Relaxed structures: MgCO3

In MgCO3, one Mg atom in 8 was replaced by Co or Cd. All runs used one cell of 40 atoms, in which the atoms and the lattice relaxed.

Co substituting for Mg in MgCO3 (R-3c), 1 in 8, spin-polarized, relaxed in r2SCAN (VASP):
{"group": "R-3", "cell": {"a": 9.275, "c": 14.874}, "sites": [["C", "6c", 0, 0, 0.2498], ["C", "18f", 0.0003, 0.5002, 0.2501], ["Co", "3a", 0, 0, 0], ["Mg", "3b", 0, 0, 0.5], ["Mg", "9d", 0, 0.5, 0.5], ["Mg", "9e", 0, 0.5, 0], ["O", "18f", 0.0003, 0.1392, 0.2498], ["O", "18f", 0.0003, 0.3613, 0.7498], ["O", "18f", 0.0269, 0.8317, 0.0835], ["O", "18f", 0.0276, 0.1939, 0.5835]]}

Co substituting for Mg in MgCO3 (R-3c), 1 in 8, spin-polarized, relaxed in PBE (VASP):
{"group": "R-3", "cell": {"a": 9.374, "c": 15.15}, "sites": [["C", "6c", 0, 0, 0.2498], ["C", "18f", 0.0001, 0.5003, 0.2502], ["Co", "3a", 0, 0, 0], ["Mg", "3b", 0, 0, 0.5], ["Mg", "9d", 0, 0.5, 0.5], ["Mg", "9e", 0, 0.5, 0], ["O", "18f", 0.0002, 0.3616, 0.7499], ["O", "18f", 0.0003, 0.1386, 0.2498], ["O", "18f", 0.0276, 0.832, 0.0832], ["O", "18f", 0.0284, 0.1947, 0.5835]]}

Cd substituting for Mg in MgCO3 (R-3c), 1 in 8, relaxed in r2SCAN (VASP):
{"group": "R-3", "cell": {"a": 9.355, "c": 15.092}, "sites": [["C", "6c", 0, 0, 0.2511], ["C", "18f", 0.0059, 0.5009, 0.2477], ["Cd", "3a", 0, 0, 0], ["Mg", "3b", 0, 0, 0.5], ["Mg", "9d", 0, 0.5, 0.5], ["Mg", "9e", 0, 0.5, 0], ["O", "18f", 0, 0.3644, 0.7482], ["O", "18f", 0.001, 0.8624, 0.7489], ["O", "18f", 0.0251, 0.1885, 0.5831], ["O", "18f", 0.0279, 0.8234, 0.0914]]}

Cd substituting for Mg in MgCO3 (R-3c), 1 in 8, relaxed in PBE (VASP):
{"group": "R-3", "cell": {"a": 9.456, "c": 15.379}, "sites": [["C", "6c", 0, 0, 0.2512], ["C", "18f", 0.0059, 0.5009, 0.2477], ["Cd", "3a", 0, 0, 0], ["Mg", "3b", 0, 0, 0.5], ["Mg", "9d", 0, 0.5, 0.5], ["Mg", "9e", 0, 0.5, 0], ["O", "18f", 0.0001, 0.635, 0.2517], ["O", "18f", 0.0009, 0.863, 0.7489], ["O", "18f", 0.0257, 0.1892, 0.583], ["O", "18f", 0.0283, 0.8234, 0.0912]]}
